Relaxed structures: Ga2AlAs2Sb

In Ga2AlAs2Sb, every As atom was replaced by N or P. Each began in the structure of Ga2AlAs2Sb, and the atoms and the lattice relaxed within its symmetry.

Ga2AlAs2Sb (P3m1), relaxed in PBEsol (VASP):
{"group": "P3m1", "cell": {"a": 4.12, "c": 10.085}, "sites": [["Al", "1a", 0, 0, 0.3324], ["As", "1a", 0, 0, 0.5769], ["As", "1b", "1/3", "2/3", 0.2572], ["Ga", "1b", "1/3", "2/3", 0.0138], ["Ga", "1c", "2/3", "1/3", 0.6539], ["Sb", "1c", "2/3", "1/3", 0.9158]]}

Ga2AlAs2Sb (P3m1), relaxed in PBE+D3(BJ) (GPAW):
{"group": "P3m1", "cell": {"a": 4.128, "c": 10.108}, "sites": [["Al", "1a", 0, 0, 0.3324], ["As", "1a", 0, 0, 0.5759], ["As", "1b", "1/3", "2/3", 0.2585], ["Ga", "1b", "1/3", "2/3", 0.0139], ["Ga", "1c", "2/3", "1/3", 0.6538], ["Sb", "1c", "2/3", "1/3", 0.9155]]}

Ga2AlAs2Sb (P3m1), relaxed in r2SCAN+rVV10 (VASP):
{"group": "P3m1", "cell": {"a": 4.11, "c": 10.071}, "sites": [["Al", "1a", 0, 0, 0.3321], ["As", "1a", 0, 0, 0.5762], ["As", "1b", "1/3", "2/3", 0.2573], ["Ga", "1b", "1/3", "2/3", 0.0141], ["Ga", "1c", "2/3", "1/3", 0.6543], ["Sb", "1c", "2/3", "1/3", 0.916]]}

Ga2AlAs2Sb (P3m1), relaxed in PBE (SIESTA):
{"group": "P3m1", "cell": {"a": 4.199, "c": 10.279}, "sites": [["Al", "1a", 0, 0, 0.3325], ["As", "1a", 0, 0, 0.5757], ["As", "1b", "1/3", "2/3", 0.2581], ["Ga", "1b", "1/3", "2/3", 0.0138], ["Ga", "1c", "2/3", "1/3", 0.6539], ["Sb", "1c", "2/3", "1/3", 0.9161]]}

Ga2AlN2Sb (P3m1), relaxed in PBEsol (VASP):
{"group": "P3m1", "cell": {"a": 3.127, "c": 11.095}, "sites": [["Al", "1a", 0, 0, 0.3588], ["Ga", "1b", "1/3", "2/3", 0.1258], ["Ga", "1c", "2/3", "1/3", 0.5924], ["N", "1a", 0, 0, 0.5296], ["N", "1b", "1/3", "2/3", 0.3065], ["Sb", "1c", "2/3", "1/3", 0.8368]]}

Ga2AlN2Sb (P3m1), relaxed in PBE (SIESTA):
{"group": "P3m1", "cell": {"a": 3.172, "c": 11.507}, "sites": [["Al", "1a", 0, 0, 0.3615], ["Ga", "1b", "1/3", "2/3", 0.1331], ["Ga", "1c", "2/3", "1/3", 0.5892], ["N", "1a", 0, 0, 0.5274], ["N", "1b", "1/3", "2/3", 0.3111], ["Sb", "1c", "2/3", "1/3", 0.8277]]}

Ga2AlP2Sb (P3m1), relaxed in PBE+D3(BJ) (GPAW):
{"group": "P3m1", "cell": {"a": 4.021, "c": 9.871}, "sites": [["Al", "1a", 0, 0, 0.3326], ["Ga", "1b", "1/3", "2/3", 0.0217], ["Ga", "1c", "2/3", "1/3", 0.6468], ["P", "1a", 0, 0, 0.5723], ["P", "1b", "1/3", "2/3", 0.2626], ["Sb", "1c", "2/3", "1/3", 0.9141]]}

Ga2AlP2Sb (P3m1), relaxed in r2SCAN+rVV10 (VASP):
{"group": "P3m1", "cell": {"a": 4.007, "c": 9.839}, "sites": [["Al", "1a", 0, 0, 0.3324], ["Ga", "1b", "1/3", "2/3", 0.0214], ["Ga", "1c", "2/3", "1/3", 0.6475], ["P", "1a", 0, 0, 0.5731], ["P", "1b", "1/3", "2/3", 0.2606], ["Sb", "1c", "2/3", "1/3", 0.9149]]}

Ga2AlP2Sb (P3m1), relaxed in PBE (SIESTA):
{"group": "P3m1", "cell": {"a": 4.082, "c": 10.017}, "sites": [["Al", "1a", 0, 0, 0.3327], ["Ga", "1b", "1/3", "2/3", 0.0222], ["Ga", "1c", "2/3", "1/3", 0.6463], ["P", "1a", 0, 0, 0.5721], ["P", "1b", "1/3", "2/3", 0.2619], ["Sb", "1c", "2/3", "1/3", 0.9148]]}

Ga2AlP2Sb (P3m1), held on the lattice of Ga2AlAs2Sb, relaxed in PBEsol (VASP):
{"group": "P3m1", "cell": {"a": 4.12, "c": 10.084}, "sites": [["Al", "1a", 0, 0, 0.3329], ["Ga", "1b", "1/3", "2/3", 0.0211], ["Ga", "1c", "2/3", "1/3", 0.647], ["P", "1a", 0, 0, 0.5729], ["P", "1b", "1/3", "2/3", 0.2599], ["Sb", "1c", "2/3", "1/3", 0.9163]]}

Ga2AlP2Sb (P3m1), held on the lattice of Ga2AlAs2Sb, relaxed in PBE (SIESTA):
{"group": "P3m1", "cell": {"a": 4.199, "c": 10.275}, "sites": [["Al", "1a", 0, 0, 0.333], ["Ga", "1b", "1/3", "2/3", 0.0215], ["Ga", "1c", "2/3", "1/3", 0.6466], ["P", "1a", 0, 0, 0.5713], ["P", "1b", "1/3", "2/3", 0.261], ["Sb", "1c", "2/3", "1/3", 0.9167]]}
